Relaxed structures from a DFT study of Zr on Ga's site in GaP (F-43m)

They can include metastable forms and reference structures, such as a clean host or a free molecule. Learned potentials proposed many of the starting structures, and made any amorphous part.

A periodic cell (Ga26P27Zr, charge +1), relaxed in r2SCAN:
54
Lattice="-8.178 0 8.178 0 8.178 8.178 -8.178 8.178 0" pbc="T T T"
Ga -2.74 2.755 0.027
Ga -5.395 5.409 0.014
Ga -5.453 2.741 2.728
Ga -0.029 2.763 2.747
Ga -2.773 0.048 2.767
Ga -8.165 5.406 2.782
Ga -5.425 8.174 2.752
P -4.09 4.1 4.089
P -6.82 6.822 4.092
P -9.542 9.551 4.095
Ga -5.409 0.048 5.405
Ga -2.728 2.74 5.448
Ga -8.156 2.751 5.441
Ga -0.019 5.409 5.393
Ga -5.452 5.463 5.447
Ga -2.744 8.167 5.433
Ga -10.895 5.465 5.461
Ga -8.181 8.188 5.455
Ga -5.458 10.9 5.459
P -6.814 4.107 6.811
P -9.538 6.826 6.818
P -4.098 6.821 6.817
P -6.82 9.546 6.82
P -12.259 9.552 6.812
P -9.542 12.276 6.814
Ga -5.428 2.765 8.145
Ga -2.786 5.411 8.156
Ga -8.178 5.465 8.177
Ga -10.901 8.189 8.175
Ga -5.458 8.187 8.18
Ga -8.18 10.913 8.175
Zr -8.148 16.215 8.21
P -9.542 4.109 9.543
P -12.261 6.821 9.537
P -6.819 6.825 9.539
P -9.535 9.546 9.535
P -4.099 9.555 9.54
P -6.816 12.274 9.539
P -14.939 9.635 9.588
P -12.28 12.252 9.554
P -9.685 14.878 9.672
Ga -10.908 5.462 10.907
Ga -5.46 5.466 10.893
Ga -8.176 8.189 10.9
Ga -10.897 10.9 10.898
P -9.536 6.82 12.259
P -12.261 9.557 12.273
P -6.817 9.554 12.261
P -9.555 12.248 12.288
P -14.978 12.253 12.251
P -12.266 14.99 12.267
P -14.86 14.879 14.851
P -9.569 9.594 14.974
P -12.247 12.249 14.98

A periodic cell (Ga26P27Zr, charge -1, atomic moments summing to 1.1 μB), relaxed in r2SCAN:
54
Lattice="-8.178 0 8.178 0 8.178 8.178 -8.178 8.178 0" pbc="T T T"
P -4.087 4.085 4.091
P -6.811 6.811 4.083
P -9.541 9.542 4.082
Ga -8.177 8.178 5.441
Ga -8.167 13.611 5.446
Ga -5.453 5.454 5.454
Ga -10.903 10.895 5.453
P -6.811 4.089 6.813
P -9.541 6.817 6.816
P -4.081 6.811 6.813
P -12.274 9.541 6.814
P -6.813 9.536 6.815
P -9.542 12.26 6.813
Zr -8.178 0.005 8.177
Ga -8.178 5.45 8.178
Ga -10.915 8.179 8.179
Ga -5.441 8.179 8.178
Ga -13.606 10.927 8.189
Ga -8.177 10.907 8.178
Ga -10.909 13.612 8.188
Ga -5.444 13.611 8.169
P -9.543 4.089 9.545
P -12.273 6.811 9.545
P -6.813 6.817 9.543
P -9.541 9.537 9.543
P -4.081 9.541 9.545
P -12.262 12.272 9.542
P -6.811 12.26 9.546
P -14.904 9.648 9.63
P -9.606 14.909 9.609
Ga -10.902 5.455 10.903
Ga -13.615 8.193 10.919
Ga -8.178 8.179 10.915
Ga -16.345 10.927 10.927
Ga -10.907 10.907 10.905
Ga -5.451 10.896 10.905
Ga -13.626 13.631 10.907
Ga -8.188 13.61 10.913
Ga -10.907 16.335 10.91
P -9.543 6.811 12.275
P -12.267 9.545 12.267
P -6.812 9.542 12.276
P -14.99 12.272 12.271
P -9.545 12.272 12.263
P -12.266 15.002 12.267
Ga -10.919 8.192 13.615
Ga -13.628 10.907 13.628
Ga -8.188 10.93 13.606
Ga -10.907 13.632 13.627
Ga -13.623 16.334 13.625
P -9.635 9.654 14.899
P -14.924 14.907 14.926
P -12.27 12.272 14.991
Ga -10.928 10.929 16.347

A periodic cell (Ga26P27Zr, charge -3), relaxed in r2SCAN:
54
Lattice="-8.178 0 8.178 0 8.178 8.178 -8.178 8.178 0" pbc="T T T"
Ga -5.816 7.885 2.355
Ga -5.452 2.736 2.726
Ga -0.176 2.673 2.766
P -4.073 4.104 4.105
P -6.86 6.754 4.136
P -9.625 9.5 4.145
Ga -5.422 5.496 5.475
Ga -8.199 8.142 5.464
Ga -10.877 10.919 5.479
P -12.209 9.5 6.735
P -6.798 4.099 6.766
P -9.554 6.748 6.802
P -4.024 6.838 6.835
P -6.824 9.527 6.808
P -9.517 12.312 6.837
Ga -5.414 2.668 8.009
Ga -8.169 5.406 8.185
Ga -10.887 8.142 8.158
Ga -5.441 8.17 8.173
Ga -8.171 10.915 8.184
Ga -10.795 13.714 8.261
Zr -15.857 8.793 8.683
P -12.236 12.264 9.437
P -12.215 6.75 9.496
P -6.813 6.79 9.543
P -9.544 9.526 9.534
P -4.081 9.543 9.546
P -6.812 12.299 9.545
P -9.406 15.125 9.524
P -9.589 4.099 9.554
P -14.473 10.231 10.071
Ga -10.879 5.491 10.931
Ga -8.18 8.171 10.918
Ga -11.015 10.834 10.891
Ga -13.66 13.508 10.875
Ga -8.254 13.635 10.907
Ga -10.906 16.281 10.888
P -12.37 9.386 12.162
P -9.597 12.203 12.224
P -12.305 14.934 12.23
P -9.52 6.837 12.33
P -6.806 9.543 12.278
P -15.097 12.266 12.299
Ga -13.644 10.834 13.515
Ga -10.899 8.298 13.631
Ga -8.221 10.906 13.632
Ga -10.936 13.566 13.596
Ga -13.646 16.28 13.635
Ga -16.271 13.717 13.738
P -12.309 12.202 14.934
P -9.482 9.545 15.052
P -15.01 15.123 15.134
Ga -10.903 10.905 16.311
Ga -13.625 13.634 16.28

A periodic cell (Ga26P27Zr, charge -3, atomic moments summing to 1 μB), relaxed in r2SCAN:
54
Lattice="-8.178 0 8.178 0 8.178 8.178 -8.178 8.178 0" pbc="T T T"
Ga -2.742 2.792 0.069
P -6.816 6.835 4.043
P -4.099 4.093 4.079
P -9.54 9.536 4.085
Ga -8.106 2.793 5.44
Ga -5.478 5.47 5.44
Ga -8.162 8.172 5.444
Ga -10.901 10.907 5.456
Ga -2.21 7.69 5.965
P -6.768 4.096 6.84
P -9.53 6.804 6.826
P -12.271 9.537 6.818
P -6.796 9.536 6.82
P -9.542 12.28 6.812
P -4.143 6.718 6.874
Ga -8.157 5.446 8.198
Ga -10.911 8.172 8.194
Ga -5.441 8.157 8.185
Ga -13.636 10.867 8.249
Ga -8.181 10.911 8.175
Ga -10.924 13.59 8.263
P -12.314 6.836 9.541
P -15.029 9.498 9.505
P -6.835 12.312 9.522
P -9.558 15.061 9.452
P -9.517 4.095 9.586
P -6.78 6.795 9.574
P -9.534 9.535 9.561
P -4.091 9.545 9.559
P -12.243 12.19 9.606
Ga -8.247 13.713 10.83
Ga -10.917 5.471 10.877
Ga -8.168 8.156 10.915
Ga -13.601 8.307 10.935
Ga -16.288 10.866 10.897
Ga -5.476 10.912 10.881
Ga -13.596 13.579 10.936
Ga -10.886 16.317 10.889
Ga -10.921 10.819 11.026
P -9.479 6.717 12.21
P -9.497 12.3 12.227
P -6.797 9.545 12.267
P -14.926 12.189 12.287
P -12.249 14.99 12.286
P -12.126 9.361 12.406
Ga -13.509 10.819 13.611
Ga -16.27 13.588 13.607
Ga -10.892 13.584 13.643
Ga -13.645 16.317 13.65
P -10.016 10.054 14.515
P -12.309 12.301 15.038
P -15.085 15.06 14.976
Zr -8.586 8.593 15.948
Ga -13.706 13.714 16.289

A periodic cell (Ga26P27Zr, charge -2, atomic moments summing to 0.7 μB), relaxed in r2SCAN:
54
Lattice="-8.178 0 8.178 0 8.178 8.178 -8.178 8.178 0" pbc="T T T"
Ga -2.727 5.452 2.728
P -4.084 4.068 4.089
P -6.813 6.8 4.068
P -9.533 9.525 4.057
Ga -5.444 5.453 5.448
Ga -8.173 8.17 5.431
Ga -10.914 10.842 5.433
Ga -8.167 13.59 5.481
P -6.807 4.098 6.808
P -9.541 6.816 6.808
P -4.062 6.799 6.817
P -12.291 9.527 6.814
P -6.8 9.522 6.809
P -9.548 12.21 6.799
Zr -8.177 0.142 8.16
Ga -8.176 5.452 8.177
Ga -10.92 8.171 8.175
Ga -5.423 8.168 8.18
Ga -13.583 10.944 8.183
Ga -8.17 10.884 8.178
Ga -10.865 13.589 8.184
Ga -5.478 13.591 8.166
P -9.542 4.096 9.545
P -12.282 6.8 9.536
P -6.805 6.815 9.545
P -9.541 9.524 9.548
P -4.051 9.526 9.539
P -12.248 12.295 9.548
P -9.505 14.921 9.51
P -6.792 12.213 9.554
P -14.877 9.701 9.653
Ga -13.621 8.188 10.908
Ga -8.17 8.17 10.925
Ga -5.428 10.84 10.917
Ga -16.345 10.943 10.947
Ga -10.902 10.909 10.905
Ga -13.606 13.643 10.922
Ga -8.181 13.591 10.87
Ga -10.85 16.265 10.857
P -9.547 12.3 12.248
P -9.534 6.799 12.286
P -12.267 9.54 12.26
P -6.809 9.528 12.295
P -14.978 12.296 12.281
P -12.26 15.038 12.264
Ga -10.915 8.188 13.613
Ga -13.623 10.908 13.626
Ga -8.181 10.946 13.58
Ga -10.918 13.641 13.61
Ga -13.665 16.268 13.67
P -9.666 9.711 14.857
P -12.277 12.297 14.981
P -15.009 14.918 15.011
Ga -10.944 10.943 16.346

A periodic cell (Ga26P27Zr, charge -2, atomic moments summing to 1.5 μB), relaxed in r2SCAN:
54
Lattice="-8.178 0 8.178 0 8.178 8.178 -8.178 8.178 0" pbc="T T T"
P -4.085 4.09 4.094
P -6.81 6.809 4.085
P -9.537 9.54 4.09
Ga -8.174 2.758 5.423
Ga -2.742 8.141 5.43
Ga -8.17 8.175 5.447
Ga -5.455 5.454 5.465
Ga -10.899 10.9 5.459
P -6.801 4.075 6.82
P -9.534 6.811 6.823
P -4.077 6.796 6.825
P -12.27 9.539 6.819
P -6.805 9.536 6.82
P -9.536 12.267 6.819
Ga -10.935 2.759 8.178
Ga -8.172 5.437 8.184
Ga -10.911 8.177 8.186
Ga -5.433 8.176 8.182
Ga -13.618 10.896 8.219
Ga -8.169 10.911 8.186
Ga -10.886 13.62 8.217
P -12.274 6.808 9.544
P -6.807 6.813 9.547
P -12.264 12.259 9.549
P -6.806 12.276 9.55
P -9.537 4.074 9.554
P -9.536 9.537 9.551
P -4.071 9.542 9.552
P -14.93 9.574 9.606
P -9.559 14.949 9.58
Ga -10.894 5.455 10.9
Ga -13.627 8.186 10.909
Ga -8.172 8.177 10.92
Ga -16.318 10.896 10.917
Ga -10.905 10.903 10.926
Ga -5.45 10.895 10.906
Ga -13.62 13.619 10.912
Ga -8.19 13.631 10.902
Ga -10.889 16.323 10.908
P -9.53 6.796 12.274
P -12.269 9.531 12.262
P -6.805 9.543 12.282
P -14.982 12.257 12.267
P -9.539 12.28 12.263
P -12.263 15.003 12.273
Ga -13.609 10.901 13.627
Ga -16.318 13.616 13.64
Ga -10.902 13.618 13.632
Ga -13.632 16.322 13.645
P -9.745 9.727 14.786
P -12.273 12.279 14.995
P -14.964 14.949 14.971
Zr -8.288 8.302 16.248
Ga -13.638 13.633 16.339

A periodic cell (Ga26P27Zr, atomic moments summing to 0.6 μB), relaxed in r2SCAN:
54
Lattice="-8.178 0 8.178 0 8.178 8.178 -8.178 8.178 0" pbc="T T T"
Ga -2.758 0.029 2.749
Ga -5.454 2.74 2.723
P -4.092 4.1 4.09
P -6.827 6.828 4.079
P -9.546 9.552 4.088
Ga -5.424 0.028 5.423
Ga -8.172 2.759 5.432
Ga -10.902 5.462 5.45
Ga -5.458 5.473 5.441
Ga -8.184 8.192 5.448
Ga -2.728 2.739 5.452
P -6.815 4.112 6.803
P -9.543 6.825 6.812
P -4.098 6.823 6.814
P -6.816 9.549 6.814
P -12.27 9.557 6.813
P -9.546 12.276 6.817
Ga -10.912 2.754 8.184
Ga -5.448 2.761 8.168
Ga -13.575 5.409 8.173
Ga -2.782 5.417 8.178
Ga -8.179 5.465 8.175
Ga -10.906 8.192 8.171
Ga -5.454 8.19 8.179
Ga -8.18 10.913 8.175
Zr -8.171 16.257 8.175
P -9.547 4.113 9.545
P -12.264 6.823 9.534
P -6.818 6.826 9.541
P -9.542 9.549 9.539
P -4.093 9.556 9.54
P -12.288 12.256 9.547
P -6.815 12.275 9.536
P -14.951 9.646 9.589
P -9.678 14.89 9.643
Ga -8.194 2.761 10.919
Ga -10.908 5.47 10.909
Ga -5.46 5.463 10.901
Ga -13.624 8.19 10.904
Ga -8.178 8.191 10.905
Ga -10.907 10.909 10.9
Ga -8.185 13.608 10.928
P -9.536 6.825 12.27
P -12.271 9.55 12.262
P -6.813 9.553 12.265
P -14.992 12.263 12.259
P -9.549 12.262 12.27
P -12.268 15.002 12.264
Ga -8.18 5.428 13.6
Ga -10.922 8.188 13.618
Ga -13.632 10.909 13.626
P -9.593 9.636 14.938
P -14.855 14.879 14.882
P -12.246 12.25 14.981

A periodic cell (Ga63P64Zr, charge +1), relaxed in r2SCAN:
128
Lattice="-10.904 0 10.904 0 10.904 10.904 -10.904 10.904 0" pbc="T T T"
Ga -2.76 2.757 0.025
Ga -5.445 5.443 0.009
Ga -8.13 8.128 0.02
Ga -5.457 2.728 2.731
Ga -8.173 5.443 2.731
Ga -2.73 5.453 2.731
Ga -5.447 8.171 2.732
Ga -2.774 0.022 2.775
Ga -0.023 2.761 2.764
Ga -10.885 8.128 2.774
Ga -8.141 10.885 2.763
P -4.089 4.085 4.09
P -6.814 6.81 4.09
P -9.539 9.536 4.097
P -12.268 12.264 4.101
Ga -8.174 2.728 5.447
Ga -0.008 5.444 5.447
Ga -2.731 8.171 5.448
Ga -5.452 0.006 5.453
Ga -2.729 2.728 5.458
Ga -10.895 5.443 5.459
Ga -5.452 5.448 5.452
Ga -13.628 8.174 5.459
Ga -8.173 8.17 5.457
Ga -10.904 10.899 5.461
Ga -5.45 10.893 5.455
Ga -8.177 13.624 5.458
P -6.814 4.085 6.815
P -9.54 6.813 6.817
P -4.089 6.81 6.815
P -12.267 9.536 6.817
P -6.816 9.537 6.817
P -14.99 12.264 6.817
P -9.541 12.262 6.816
P -12.265 14.988 6.817
Ga -8.129 0.022 8.13
Ga -10.881 2.757 8.145
Ga -0.02 8.127 8.13
Ga -2.758 10.882 8.146
Ga -5.446 2.728 8.174
Ga -2.73 5.443 8.174
Ga -13.628 5.454 8.179
Ga -8.173 5.453 8.174
Ga -16.349 8.174 8.18
Ga -10.903 8.175 8.18
Ga -5.457 8.171 8.173
Ga -13.628 10.902 8.18
Ga -8.179 10.901 8.18
Ga -10.903 13.625 8.18
Ga -5.456 13.623 8.18
Ga -8.177 16.344 8.18
P -9.539 4.095 9.54
P -12.267 6.812 9.542
P -6.816 6.813 9.54
P -14.991 9.536 9.541
P -9.54 9.537 9.541
P -4.098 9.535 9.54
P -17.707 12.264 9.54
P -12.266 12.263 9.542
P -6.815 12.262 9.543
P -14.991 14.987 9.543
P -9.541 14.988 9.542
P -12.268 17.705 9.54
Ga -8.138 2.762 10.88
Ga -5.457 5.444 10.896
Ga -10.903 5.457 10.906
Ga -2.774 8.127 10.883
Ga -13.629 8.176 10.905
Ga -8.178 8.176 10.903
Ga -16.347 10.899 10.904
Ga -10.903 10.9 10.904
Ga -5.46 10.899 10.906
Ga -13.628 13.625 10.904
Ga -8.179 13.626 10.905
Ga -10.904 16.345 10.905
Zr -10.892 21.737 10.916
P -12.268 4.095 12.269
P -14.991 6.812 12.268
P -9.539 6.813 12.268
P -17.71 9.536 12.27
P -12.266 9.537 12.268
P -6.816 9.536 12.269
P -20.375 12.347 12.334
P -14.991 12.262 12.267
P -9.541 12.264 12.267
P -4.1 12.264 12.27
P -17.709 14.998 12.275
P -12.266 14.988 12.267
P -6.816 14.988 12.267
P -15.009 17.695 12.273
P -9.539 17.706 12.269
P -12.377 20.343 12.373
Ga -8.178 5.455 13.63
Ga -10.904 8.176 13.63
Ga -5.457 8.174 13.629
Ga -13.628 10.9 13.629
Ga -8.179 10.903 13.628
Ga -16.35 13.624 13.63
Ga -10.904 13.626 13.629
Ga -13.628 16.344 13.63
P -12.268 6.813 14.992
P -14.991 9.537 14.992
P -9.538 9.536 14.992
P -17.707 12.267 15.006
P -12.266 12.262 14.993
P -6.816 12.264 14.992
P -20.437 14.997 15.004
P -14.994 14.988 14.995
P -9.541 14.987 14.993
P -17.717 17.715 14.994
P -12.271 17.695 15.011
P -15.008 20.434 15.01
Ga -10.902 10.899 16.348
Ga -8.179 8.174 16.351
Ga -13.629 13.624 16.351
Ga -16.355 16.353 16.357
P -12.267 9.536 17.711
P -15 12.267 17.711
P -9.54 12.264 17.709
P -17.716 14.988 17.719
P -12.272 14.995 17.713
P -20.439 17.694 17.703
P -14.992 17.714 17.72
P -17.702 20.434 17.704
P -20.338 20.343 20.337
P -12.325 12.332 20.389
P -14.999 14.995 20.44
P -17.701 17.695 20.441

A periodic cell (Ga63P64Zr, charge -1, atomic moments summing to 1.1 μB), relaxed in r2SCAN:
128
Lattice="-10.904 0 10.904 0 10.904 10.904 -10.904 10.904 0" pbc="T T T"
Ga -5.455 5.454 0.002
P -4.089 4.088 4.089
P -6.815 6.814 4.089
P -9.542 9.539 4.089
P -12.267 12.265 4.087
Ga -10.902 5.454 5.449
Ga -8.181 8.181 5.449
Ga -10.905 10.903 5.449
Ga -13.626 13.624 5.448
Ga -5.452 -0.002 5.452
Ga -5.452 5.452 5.452
Ga -0.001 5.453 5.455
Ga -5.452 10.899 5.452
Ga -8.176 13.631 5.453
P -6.815 4.088 6.815
P -9.539 6.816 6.816
P -4.088 6.814 6.816
P -12.267 9.54 6.816
P -6.818 9.539 6.818
P -14.992 12.268 6.816
P -9.541 12.266 6.815
P -12.269 14.99 6.816
Ga -8.18 5.45 8.181
Ga -10.905 8.178 8.178
Ga -5.449 8.181 8.181
Ga -13.631 10.903 8.177
Ga -8.179 10.905 8.179
Ga -16.36 13.624 8.182
Ga -10.903 13.63 8.178
Ga -5.453 13.63 8.176
Ga -13.626 16.357 8.182
Ga -8.177 16.356 8.177
P -9.54 4.088 9.541
P -12.267 6.814 9.541
P -6.816 6.816 9.54
P -14.992 9.54 9.541
P -9.541 9.541 9.542
P -4.088 9.539 9.542
P -17.721 12.264 9.541
P -12.267 12.266 9.541
P -6.814 12.266 9.542
P -14.992 14.99 9.539
P -9.54 14.991 9.541
P -12.266 17.715 9.542
Zr -10.906 0.008 10.903
Ga -10.904 5.448 10.904
Ga -5.449 5.453 10.903
Ga -13.63 8.178 10.903
Ga -8.178 8.178 10.905
Ga -16.359 10.903 10.903
Ga -10.904 10.905 10.904
Ga -5.448 10.903 10.905
Ga -13.63 13.63 10.904
Ga -8.178 13.629 10.903
Ga -19.055 13.652 10.917
Ga -10.904 16.355 10.904
Ga -13.645 19.059 10.918
P -12.267 4.088 12.268
P -14.992 6.816 12.269
P -9.541 6.814 12.267
P -17.719 9.539 12.266
P -12.266 9.541 12.267
P -6.815 9.54 12.267
P -14.993 12.266 12.267
P -9.541 12.266 12.267
P -4.087 12.264 12.268
P -17.699 15.011 12.269
P -12.267 14.991 12.268
P -6.816 14.99 12.269
P -15.008 17.704 12.269
P -9.542 17.715 12.267
P -12.339 20.362 12.341
P -20.353 12.36 12.36
Ga -13.627 5.45 13.628
Ga -16.359 8.181 13.627
Ga -10.903 8.178 13.63
Ga -13.629 10.906 13.629
Ga -8.177 10.903 13.631
Ga -16.355 13.631 13.632
Ga -10.905 13.629 13.63
Ga -5.448 13.625 13.627
Ga -19.08 16.357 13.632
Ga -13.631 16.356 13.631
Ga -8.181 16.357 13.626
Ga -16.357 19.08 13.632
Ga -10.917 19.058 13.647
Ga -13.645 21.787 13.647
Ga -19.058 10.912 13.654
Ga -21.795 13.653 13.657
P -12.268 6.816 14.992
P -14.99 9.539 14.99
P -9.541 9.54 14.993
P -17.703 12.267 15.01
P -12.267 12.266 14.994
P -6.816 12.268 14.992
P -20.443 15.011 15.012
P -14.993 14.993 14.993
P -9.539 14.989 14.992
P -17.718 17.718 14.993
P -12.27 17.704 15.009
P -15.009 20.444 15.009
Ga -13.627 8.181 16.359
Ga -10.903 10.903 16.36
Ga -13.632 13.631 16.355
Ga -8.181 13.625 16.36
Ga -16.356 16.356 16.356
Ga -19.08 19.08 16.355
Ga -13.632 19.081 16.357
P -12.266 9.539 17.72
P -15.01 12.267 17.702
P -9.54 12.265 17.721
P -17.719 14.993 17.719
P -12.269 15.012 17.699
P -20.443 17.704 17.703
P -14.993 17.718 17.719
P -17.703 20.444 17.703
Ga -13.655 10.912 19.057
Ga -10.915 13.655 19.054
Ga -13.632 16.357 19.08
Ga -21.794 19.058 19.066
Ga -16.355 19.081 19.08
Ga -19.065 21.787 19.066
P -12.364 12.366 20.348
P -15.013 15.012 20.443
P -17.703 17.704 20.443
P -20.371 20.362 20.372
Ga -13.658 13.655 21.797
Ga -19.065 19.059 21.795

A periodic cell (Ga63P64Zr, atomic moments summing to 0.6 μB), relaxed in r2SCAN:
128
Lattice="-10.904 0 10.904 0 10.904 10.904 -10.904 10.904 0" pbc="T T T"
Ga -5.448 5.446 0.005
Ga -2.729 5.456 2.729
Ga -5.451 8.178 2.728
Ga -8.162 10.9 2.739
Ga -2.755 0.011 2.753
Ga -0.004 2.759 2.753
P -4.09 4.087 4.09
P -6.815 6.812 4.088
P -9.544 9.538 4.086
P -12.265 12.266 4.092
Ga -0.007 5.447 5.449
Ga -8.178 8.179 5.448
Ga -5.452 0.005 5.452
Ga -2.727 2.724 5.452
Ga -10.898 5.447 5.455
Ga -5.452 5.451 5.452
Ga -13.629 8.177 5.451
Ga -2.726 8.179 5.454
Ga -10.905 10.9 5.452
Ga -5.453 10.898 5.452
Ga -8.179 13.626 5.451
P -6.814 4.087 6.813
P -9.539 6.818 6.814
P -4.089 6.813 6.814
P -12.268 9.538 6.814
P -6.819 9.539 6.815
P -14.99 12.265 6.817
P -9.542 12.263 6.813
P -12.268 14.986 6.816
Ga -10.904 19.04 8.144
Ga -8.149 0.011 8.151
Ga -5.451 2.725 8.176
Ga -10.901 2.759 8.151
Ga -2.728 5.447 8.175
Ga -13.632 5.457 8.176
Ga -8.176 5.455 8.174
Ga -16.353 8.175 8.177
Ga -10.904 8.178 8.177
Ga -5.453 8.178 8.176
Ga -13.629 10.901 8.179
Ga -8.179 10.904 8.178
Ga -2.744 10.9 8.164
Ga -10.903 13.626 8.178
Ga -5.454 13.627 8.177
Ga -8.177 16.345 8.176
P -9.537 4.1 9.537
P -12.268 6.816 9.54
P -6.816 6.817 9.539
P -14.993 9.538 9.54
P -9.541 9.54 9.54
P -4.092 9.536 9.543
P -17.714 12.268 9.542
P -12.267 12.264 9.541
P -6.814 12.264 9.54
P -14.992 14.987 9.539
P -9.541 14.987 9.541
P -12.27 17.707 9.539
Ga -13.662 2.763 10.906
Ga -8.146 2.764 10.902
Ga -5.456 5.446 10.897
Ga -10.904 5.457 10.904
Ga -13.63 8.178 10.904
Ga -8.178 8.179 10.903
Ga -16.355 10.901 10.903
Ga -10.904 10.903 10.903
Ga -5.454 10.902 10.905
Ga -13.631 13.626 10.904
Ga -8.178 13.626 10.903
Ga -10.904 16.35 10.904
Ga -13.673 19.034 10.905
Ga -8.134 19.032 10.903
Zr -10.901 21.75 10.905
P -12.271 4.1 12.271
P -14.994 6.817 12.269
P -9.54 6.816 12.268
P -17.716 9.536 12.266
P -12.267 9.54 12.267
P -6.815 9.538 12.268
P -14.994 12.263 12.267
P -9.541 12.265 12.266
P -4.094 12.268 12.266
P -20.375 12.365 12.33
P -17.703 15.008 12.272
P -12.267 14.988 12.266
P -6.817 14.988 12.268
P -15.016 17.689 12.273
P -9.539 17.707 12.269
P -12.374 20.335 12.362
Ga -8.177 5.457 13.632
Ga -10.904 8.179 13.63
Ga -5.455 8.175 13.63
Ga -13.629 10.904 13.629
Ga -8.18 10.902 13.628
Ga -16.355 13.627 13.63
Ga -10.906 13.625 13.629
Ga -5.454 13.629 13.631
Ga -13.632 16.345 13.631
Ga -8.178 16.35 13.633
Ga -10.905 19.04 13.664
P -12.268 6.818 14.993
P -14.99 9.54 14.993
P -9.54 9.538 14.993
P -17.712 12.263 14.999
P -12.267 12.264 14.995
P -6.818 12.265 14.991
P -20.441 15.006 15.005
P -14.996 14.987 14.996
P -9.541 14.986 14.992
P -17.719 17.719 14.996
P -12.271 17.693 15.01
P -15.006 20.443 15.004
Ga -8.179 8.176 16.356
Ga -10.904 10.9 16.355
Ga -13.631 13.627 16.356
Ga -8.179 13.628 16.356
Ga -16.356 16.355 16.356
P -12.264 9.539 17.721
P -15.001 12.263 17.711
P -9.544 12.265 17.717
P -17.718 14.987 17.715
P -12.271 15.005 17.706
P -20.442 17.693 17.701
P -14.993 17.719 17.715
P -17.706 20.443 17.708
P -20.336 20.333 20.349
P -12.338 12.362 20.38
P -15.008 15.007 20.439
P -17.695 17.689 20.438

A periodic cell (Ga26P27Zr, charge +1), relaxed in HSE06:
54
Lattice="-8.178 0 8.178 0 8.178 8.178 -8.178 8.178 0" pbc="T T T"
Ga -2.737 2.748 0.029
Ga -5.4 5.412 0.021
Ga -5.454 2.743 2.726
Ga -0.029 2.758 2.743
Ga -2.772 0.049 2.769
Ga -8.161 5.412 2.777
P -4.09 4.099 4.088
P -6.817 6.827 4.091
P -9.539 9.551 4.098
Ga -5.408 0.049 5.406
Ga -8.153 2.747 5.443
Ga -2.727 2.742 5.448
Ga -0.025 5.413 5.399
Ga -5.451 5.463 5.446
Ga -2.74 8.177 5.439
Ga -10.895 5.463 5.462
Ga -8.181 8.186 5.458
Ga -5.46 10.902 5.46
P -6.814 4.109 6.812
P -9.539 6.824 6.817
P -4.096 6.825 6.813
P -6.818 9.543 6.817
P -12.254 9.552 6.814
P -9.537 12.269 6.817
Ga -5.432 2.759 8.145
Ga -2.78 5.412 8.149
Ga -8.178 5.467 8.177
Ga -10.898 8.186 8.175
Ga -5.46 8.185 8.179
Ga -8.179 10.902 8.177
Zr -8.151 16.21 8.205
P -9.543 4.109 9.542
P -12.263 6.827 9.54
P -6.818 6.823 9.538
P -9.539 9.543 9.538
P -4.103 9.552 9.54
P -12.28 12.256 9.549
P -6.822 12.272 9.536
P -14.954 9.618 9.574
P -9.675 14.892 9.66
Ga -10.909 5.463 10.907
Ga -5.462 5.465 10.893
Ga -13.605 8.18 10.928
Ga -8.177 8.185 10.896
Ga -10.896 10.902 10.896
P -9.541 6.826 12.262
P -12.261 9.558 12.273
P -6.818 9.551 12.255
P -14.983 12.256 12.254
P -9.55 12.251 12.286
P -12.266 14.988 12.268
P -14.869 14.892 14.863
P -9.554 9.586 14.986
P -12.248 12.251 14.986

A periodic cell (Ga26P27Zr, net moment 1 μB), relaxed in HSE06:
54
Lattice="-8.178 0 8.178 0 8.178 8.178 -8.178 8.178 0" pbc="T T T"
Ga -2.755 0.03 2.748
Ga -5.456 2.738 2.724
P -4.092 4.102 4.087
P -6.824 6.828 4.075
P -9.542 9.555 4.086
Ga -5.427 0.03 5.425
Ga -2.729 2.739 5.449
Ga -8.176 2.756 5.441
Ga -10.902 5.462 5.45
Ga -5.455 5.474 5.442
Ga -8.184 8.188 5.445
Ga -5.456 10.906 5.451
P -6.814 4.114 6.805
P -9.543 6.826 6.812
P -4.091 6.827 6.812
P -6.819 9.545 6.813
P -12.267 9.556 6.815
P -9.545 12.275 6.816
Ga -10.91 2.752 8.182
Ga -5.449 2.757 8.168
Ga -13.584 5.416 8.173
Ga -2.773 5.424 8.177
Ga -8.181 5.465 8.175
Ga -10.908 8.188 8.172
Ga -5.454 8.188 8.177
Ga -8.181 10.91 8.175
Zr -8.171 16.248 8.177
P -9.548 4.114 9.545
P -12.271 6.826 9.537
P -6.819 6.826 9.54
P -9.542 9.545 9.538
P -4.094 9.555 9.537
P -12.286 12.26 9.543
P -6.816 12.273 9.535
P -14.961 9.635 9.575
P -9.663 14.897 9.643
Ga -8.188 2.759 10.912
Ga -10.908 5.474 10.908
Ga -5.46 5.463 10.9
Ga -13.628 8.197 10.902
Ga -8.179 8.188 10.906
Ga -10.907 10.907 10.897
Ga -8.184 13.604 10.93
P -9.539 6.827 12.275
P -12.27 9.55 12.263
P -6.819 9.554 12.266
P -14.992 12.262 12.258
P -9.549 12.26 12.271
P -12.269 15.003 12.265
Ga -8.18 5.427 13.599
Ga -10.914 8.198 13.623
P -14.87 14.89 14.885
P -9.578 9.626 14.955
P -12.25 12.253 14.984
